Relaxed structures: PbPdO2

In PbPdO2, one Pd atom in 8 was replaced by Cr, Ni or Ag. All runs used one cell of 32 atoms, in which the atoms and the lattice relaxed.

Cr substituting for Pd in PbPdO2 (Imma), 1 in 8, spin-polarized, relaxed in r2SCAN:
{"group": "C2/m", "cell": {"a": 9.449, "b": 10.93, "c": 10.526, "beta": 116.53}, "sites": [["Cr", "2c", 0, 0, 0.5], ["O", "8j", 0.1692, 0.1234, 0.596], ["O", "8j", 0.1741, 0.1246, 0.0996], ["O", "8j", 0.1747, 0.3751, 0.5999], ["O", "8j", 0.1749, 0.375, 0.1], ["Pb", "4i", 0.1156, 0, 0.2492], ["Pb", "4i", 0.1186, 0.5, 0.2545], ["Pb", "8j", 0.1138, 0.2498, 0.7495], ["Pd", "2d", 0, 0.5, 0.5], ["Pd", "4f", 0.25, 0.25, 0.5], ["Pd", "4g", 0, 0.2503, 0], ["Pd", "4i", 0.25, 0, 0.9997]]}

Cr substituting for Pd in PbPdO2 (Imma), 1 in 8, spin-polarized, relaxed in PBEsol:
{"group": "C2/m", "cell": {"a": 9.285, "b": 10.867, "c": 10.487, "beta": 116.21}, "sites": [["Cr", "2d", 0, 0.5, 0.5], ["O", "8j", 0.0727, 0.3774, 0.4062], ["O", "8j", 0.0743, 0.1252, 0.3994], ["O", "8j", 0.0747, 0.3749, 0.8991], ["O", "8j", 0.0751, 0.1245, 0.9005], ["Pb", "4i", 0.1372, 0, 0.2487], ["Pb", "4i", 0.1388, 0.5, 0.254], ["Pb", "8j", 0.1404, 0.2499, 0.749], ["Pd", "2c", 0, 0, 0.5], ["Pd", "4f", 0.25, 0.25, 0.5], ["Pd", "4g", 0, 0.2501, 0], ["Pd", "4i", 0.2496, 0.5, 0.9991]]}

Ni substituting for Pd in PbPdO2 (Imma), 1 in 8, relaxed in r2SCAN:
{"group": "C2/m", "cell": {"a": 9.393, "b": 10.867, "c": 10.482, "beta": 116.36}, "sites": [["Ni", "2d", 0, 0.5, 0.5], ["O", "8j", 0.0711, 0.38, 0.4111], ["O", "8j", 0.073, 0.3748, 0.8968], ["O", "8j", 0.0744, 0.1258, 0.3994], ["O", "8j", 0.0764, 0.1249, 0.9001], ["Pb", "4i", 0.1352, 0, 0.248], ["Pb", "4i", 0.1368, 0.5, 0.2594], ["Pb", "8j", 0.1374, 0.2511, 0.7473], ["Pd", "2c", 0, 0, 0.5], ["Pd", "4f", 0.25, 0.25, 0.5], ["Pd", "4g", 0, 0.2501, 0], ["Pd", "4i", 0.2482, 0.5, 0.9981]]}

Ni substituting for Pd in PbPdO2 (Imma), 1 in 8, relaxed in PBEsol:
{"group": "C2/m", "cell": {"a": 9.235, "b": 10.803, "c": 10.442, "beta": 115.98}, "sites": [["Ni", "2d", 0, 0.5, 0.5], ["O", "8j", 0.0711, 0.3799, 0.4107], ["O", "8j", 0.0731, 0.3748, 0.897], ["O", "8j", 0.0741, 0.1258, 0.399], ["O", "8j", 0.0763, 0.1249, 0.8999], ["Pb", "4i", 0.1394, 0, 0.2481], ["Pb", "4i", 0.1409, 0.5, 0.259], ["Pb", "8j", 0.1416, 0.2511, 0.7473], ["Pd", "2c", 0, 0, 0.5], ["Pd", "4f", 0.25, 0.25, 0.5], ["Pd", "4g", 0, 0.2501, 0], ["Pd", "4i", 0.2484, 0.5, 0.9981]]}

Ag substituting for Pd in PbPdO2 (Imma), 1 in 8, relaxed in r2SCAN:
{"group": "C2/m", "cell": {"a": 9.421, "b": 10.978, "c": 10.577, "beta": 115.46}, "sites": [["Ag", "2c", 0, 0, 0.5], ["O", "8j", 0.1717, 0.3759, 0.0945], ["O", "8j", 0.1723, 0.1252, 0.101], ["O", "8j", 0.1735, 0.3761, 0.5987], ["O", "8j", 0.1968, 0.1299, 0.615], ["Pb", "4i", 0.107, 0.5, 0.2471], ["Pb", "4i", 0.1178, 0, 0.2539], ["Pb", "8j", 0.1205, 0.248, 0.7535], ["Pd", "2d", 0, 0.5, 0.5], ["Pd", "4f", 0.25, 0.25, 0.5], ["Pd", "4g", 0, 0.2505, 0], ["Pd", "4i", 0.2483, 0.5, 0.9961]]}

Ag substituting for Pd in PbPdO2 (Imma), 1 in 8, relaxed in PBEsol:
{"group": "C2/m", "cell": {"a": 9.279, "b": 10.911, "c": 10.533, "beta": 115.21}, "sites": [["Ag", "2c", 0, 0, 0.5], ["O", "8j", 0.1719, 0.3759, 0.0953], ["O", "8j", 0.1724, 0.1252, 0.1006], ["O", "8j", 0.1737, 0.3759, 0.5987], ["O", "8j", 0.1952, 0.1296, 0.6138], ["Pb", "4i", 0.1038, 0.5, 0.2478], ["Pb", "4i", 0.1137, 0, 0.2532], ["Pb", "8j", 0.1161, 0.248, 0.7533], ["Pd", "2d", 0, 0.5, 0.5], ["Pd", "4f", 0.25, 0.25, 0.5], ["Pd", "4g", 0, 0.2505, 0], ["Pd", "4i", 0.2483, 0.5, 0.9965]]}
